Relaxed structures: Hf2SnSe6

Sheets with different numbers of layers were taken from layered Hf2SnSe6, stacked as in the bulk. Each sheet stands free in vacuum, and its atoms and in-plane lattice relaxed.

Hf2SnSe6 (C2/m), relaxed in HSE06+D3 (VASP):
{"group": "C2/m", "cell": {"a": 14.252, "b": 3.756, "c": 9.214, "beta": 107.18}, "sites": [["Hf", "4i", 0.1621, 0, 0.3453], ["Se", "4i", 0.0263, 0.5, 0.3092], ["Se", "4i", 0.1383, 0, 0.0393], ["Se", "4i", 0.2018, 0, 0.642], ["Sn", "2b", 0, 0.5, 0]]}

A sheet of Hf2SnSe6 (C2/m), 1 layer, relaxed in HSE06+D3 (VASP):
9
Lattice="10.031 -0.0033 0 -0.7034 3.6934 0 0 0 16.3233" pbc="T T F"
Se 7.492 1.427 6.511
Se 3.85 2.647 6.646
Se 1.131 0.215 6.656
Hf 6.055 3.067 8.009
Sn -0.352 1.847 8.162
Hf 3.273 0.623 8.315
Se 5.477 1.043 9.677
Se 8.197 3.475 9.667
Se 1.835 2.263 9.812

A sheet of Hf2SnSe6 (C2/m), 1 layer, relaxed in rVV10 (our DFT code):
9
Lattice="10.2163 -0.0026 0 -0.7161 3.7601 0 0 0 16.3233" pbc="T T F"
Se 7.61 1.449 6.45
Se 1.196 0.228 6.635
Se 3.893 2.69 6.634
Hf 6.152 3.12 7.954
Sn -0.358 1.88 8.162
Hf 3.348 0.638 8.369
Se 5.607 1.068 9.689
Se 8.304 3.53 9.689
Se 1.89 2.308 9.874

A sheet of Hf2SnSe6 (C2/m), 1 layer, relaxed in r2SCAN+D3(BJ) (our DFT code):
9
Lattice="10.0674 -0.0043 0 -0.7063 3.7087 0 0 0 16.3233" pbc="T T F"
Se 7.52 1.432 6.517
Se 1.135 0.216 6.647
Se 3.872 2.659 6.642
Hf 6.078 3.079 8.016
Sn -0.353 1.854 8.162
Hf 3.283 0.625 8.307
Se 5.489 1.045 9.681
Se 8.226 3.488 9.676
Se 1.842 2.272 9.806

A sheet of Hf2SnSe6 (C2/m), 1 layer, relaxed in optB88-vdW (CP2K):
9
Lattice="10.1652 -0.0032 0 -0.7128 3.7425 0 0 0 16.3233" pbc="T T F"
Se 7.554 1.439 6.457
Se 1.196 0.228 6.631
Se 3.882 2.678 6.641
Hf 6.121 3.105 7.966
Sn -0.356 1.871 8.162
Hf 3.332 0.635 8.357
Se 5.571 1.061 9.682
Se 8.256 3.512 9.692
Se 1.898 2.301 9.866

A sheet of Hf2SnSe6 (C2/m), 2 layers, relaxed in HSE06+D3 (VASP):
18
Lattice="10.0259 -0.0033 0 -0.7031 3.6916 0 0 0 22.5095" pbc="T T F"
Se 7.484 1.425 6.399
Se 1.125 0.214 6.537
Se 3.851 2.646 6.527
Hf 6.048 3.065 7.902
Sn 9.667 1.841 8.04
Hf 3.27 0.623 8.192
Se 5.467 1.041 9.561
Se 8.193 3.473 9.554
Se 1.831 2.262 9.686
Se 4.009 2.676 12.823
Se 1.076 0.205 12.948
Se 7.673 1.461 12.955
Hf 3.273 0.623 14.318
Sn 6.199 3.093 14.469
Hf -0.208 1.873 14.607
Se 5.418 1.032 15.973
Se 1.989 2.292 15.983
Se 8.382 3.509 16.111

A sheet of Hf2SnSe6 (C2/m), 2 layers, relaxed in rVV10 (our DFT code):
18
Lattice="10.2208 -0.0024 0 -0.7164 3.7614 0 0 0 22.5095" pbc="T T F"
Se 7.604 1.448 6.445
Se 1.177 0.224 6.601
Se 3.907 2.693 6.595
Hf 6.148 3.12 7.96
Sn 9.85 1.876 8.136
Hf 3.344 0.637 8.313
Se 5.584 1.064 9.672
Se 8.31 3.531 9.689
Se 1.891 2.309 9.825
Se 4.063 2.723 12.684
Se 1.086 0.207 12.838
Se 7.865 1.498 12.821
Hf 3.327 0.634 14.196
Sn 6.325 3.153 14.374
Hf -0.194 1.912 14.55
Se 5.494 1.046 15.909
Se 2.047 2.339 15.914
Se 8.571 3.581 16.065

A sheet of Hf2SnSe6 (C2/m), 2 layers, relaxed in r2SCAN+D3(BJ) (our DFT code):
18
Lattice="10.0612 -0.0044 0 -0.7059 3.7066 0 0 0 22.5095" pbc="T T F"
Se 7.51 1.43 6.483
Se 1.128 0.215 6.603
Se 3.875 2.658 6.598
Hf 6.071 3.077 7.991
Sn 9.701 1.847 8.116
Hf 3.281 0.625 8.258
Se 5.476 1.043 9.644
Se 8.223 3.487 9.645
Se 1.839 2.271 9.756
Se 4.021 2.686 12.754
Se 1.089 0.207 12.866
Se 7.698 1.466 12.865
Hf 3.285 0.626 14.252
Sn 6.221 3.105 14.394
Hf -0.211 1.88 14.519
Se 5.437 1.036 15.906
Se 1.985 2.299 15.912
Se 8.411 3.522 16.026

A sheet of Hf2SnSe6 (C2/m), 2 layers, relaxed in optB88-vdW (CP2K):
18
Lattice="10.1736 -0.003 0 -0.7133 3.7453 0 0 0 22.5095" pbc="T T F"
Se 7.553 1.438 6.416
Se 1.183 0.225 6.554
Se 3.903 2.684 6.564
Hf 6.124 3.107 7.938
Sn 9.809 1.868 8.093
Hf 3.332 0.635 8.26
Se 5.552 1.057 9.629
Se 8.27 3.516 9.648
Se 1.9 2.302 9.775
Se 4.026 2.707 12.734
Se 1.088 0.207 12.88
Se 7.83 1.491 12.861
Hf 3.307 0.63 14.25
Sn 6.291 3.139 14.417
Hf -0.198 1.903 14.572
Se 2.023 2.326 15.946
Se 5.457 1.039 15.955
Se 8.547 3.568 16.093
